CaAg6Ga4 (P-6m2)

The starting structure is a calculated one from the Alexandria database (agm006099299).

We optimised the atoms and lattice with plane-wave r2SCAN in our DFT code, keeping the symmetry. For comparison we relaxed it with PBEsol (our DFT code) and the machine-learned potential PET-MAD-S 1.6.

Computing times, on virtual CPUs of a shared AMD EPYC server
Method | k-points | One run
r2SCAN (our DFT code) | 6×6×8 | 2 min on 1 CPU
r2SCAN (VASP) | 6×6×8 | not given
PBEsol (our DFT code) | 6×6×8 | 77 s on 1 CPU
TPSS (VASP) | 6×6×8 | not given
HSE06 (our DFT code) | 6×6×8 | 1.9 min on 12 CPUs
PET-MAD-S 1.6 | n/a | under 1 s on 1 CPU
One run is the wall time to compute the 11-atom cell from scratch, at fixed geometry with those k-points, plus any analysis of its bands, orbitals and charges, which differs between methods.

The density of states is a broadened average over interpolated bands, and can be 20% or more from the value at the Fermi level itself.

The crystal is hexagonal (P-6m2). Its primitive cell in JSON:
{"lattice_angstrom": [[3.6956, -6.4009, 0.0], [3.6956, 6.4009, 0.0], [0.0, 0.0, 4.3488]], "species": ["Ca", "Ga", "Ga", "Ga", "Ga", "Ag", "Ag", "Ag", "Ag", "Ag", "Ag"], "fractional": [[0.0, 0.0, 0.0], [0.6667, 0.3333, 0.0], [0.5984, 0.7992, 0.5], [0.2008, 0.4016, 0.5], [0.2008, 0.7992, 0.5], [0.0734, 0.5367, 0.0], [0.4633, 0.9266, 0.0], [0.4633, 0.5367, 0.0], [0.4063, 0.2032, 0.5], [0.7968, 0.5937, 0.5], [0.7968, 0.2032, 0.5]]}

Property | r2SCAN | PBEsol | PET-MAD-S 1.6
Formation energy (eV/atom) | −0.123 | −0.165 | −0.131
Bulk modulus (GPa) | n/a | 88 | 74
Density of states within 0.4 eV of E_F (states/eV per atom) | 0.33 | 0.35 | n/a
Shear modulus (GPa) | n/a | 17 | 20

At 0 K, PBEsol finds no imaginary vibration at the zone centre.